Relaxed structures: Hf3FePt12

In Hf3FePt12, one Hf atom in 6 (site 1 of 2) was replaced by Zr or Ta. All runs used one cell of 32 atoms, in which the atoms and the lattice relaxed.

Zr substituting for Hf (site 1 of 2) in Hf3FePt12 (P4/mmm), 1 in 6, spin-polarized, relaxed in r2SCAN:
{"group": "I4/mmm", "cell": {"a": 5.635, "c": 31.778}, "sites": [["Fe", "4e", 0, 0, 0.2501], ["Hf", "2b", 0, 0, 0.5], ["Hf", "4e", 0, 0, 0.1279], ["Hf", "4e", 0, 0, 0.3718], ["Pt", "4c", 0, 0.5, 0], ["Pt", "4d", 0, 0.5, 0.25], ["Pt", "8g", 0, 0.5, 0.1265], ["Pt", "16m", 0.2497, 0.2497, 0.4365], ["Pt", "16m", 0.2499, 0.2499, 0.1899], ["Zr", "2a", 0, 0, 0]]}

Zr substituting for Hf (site 1 of 2) in Hf3FePt12 (P4/mmm), 1 in 6, spin-polarized, relaxed in PBEsol:
{"group": "I4/mmm", "cell": {"a": 5.603, "c": 31.591}, "sites": [["Fe", "4e", 0, 0, 0.25], ["Hf", "2b", 0, 0, 0.5], ["Hf", "4e", 0, 0, 0.128], ["Hf", "4e", 0, 0, 0.3719], ["Pt", "4c", 0, 0.5, 0], ["Pt", "4d", 0, 0.5, 0.25], ["Pt", "8g", 0, 0.5, 0.1266], ["Pt", "16m", 0.2498, 0.2498, 0.4366], ["Pt", "16m", 0.2499, 0.2499, 0.19], ["Zr", "2a", 0, 0, 0]]}

Ta substituting for Hf (site 1 of 2) in Hf3FePt12 (P4/mmm), 1 in 6, spin-polarized, relaxed in r2SCAN:
{"group": "I4/mmm", "cell": {"a": 5.627, "c": 31.741}, "sites": [["Fe", "4e", 0, 0, 0.25], ["Hf", "2b", 0, 0, 0.5], ["Hf", "4e", 0, 0, 0.1282], ["Hf", "4e", 0, 0, 0.3718], ["Pt", "4c", 0, 0.5, 0], ["Pt", "4d", 0, 0.5, 0.25], ["Pt", "8g", 0, 0.5, 0.1254], ["Pt", "16m", 0.2479, 0.2479, 0.0621], ["Pt", "16m", 0.25, 0.25, 0.3107], ["Ta", "2a", 0, 0, 0]]}

Ta substituting for Hf (site 1 of 2) in Hf3FePt12 (P4/mmm), 1 in 6, spin-polarized, relaxed in PBEsol:
{"group": "I4/mmm", "cell": {"a": 5.597, "c": 31.552}, "sites": [["Fe", "4e", 0, 0, 0.25], ["Hf", "2b", 0, 0, 0.5], ["Hf", "4e", 0, 0, 0.1282], ["Hf", "4e", 0, 0, 0.3718], ["Pt", "4c", 0, 0.5, 0], ["Pt", "4d", 0, 0.5, 0.25], ["Pt", "8g", 0, 0.5, 0.1257], ["Pt", "16m", 0.248, 0.248, 0.0622], ["Pt", "16m", 0.25, 0.25, 0.3104], ["Ta", "2a", 0, 0, 0]]}
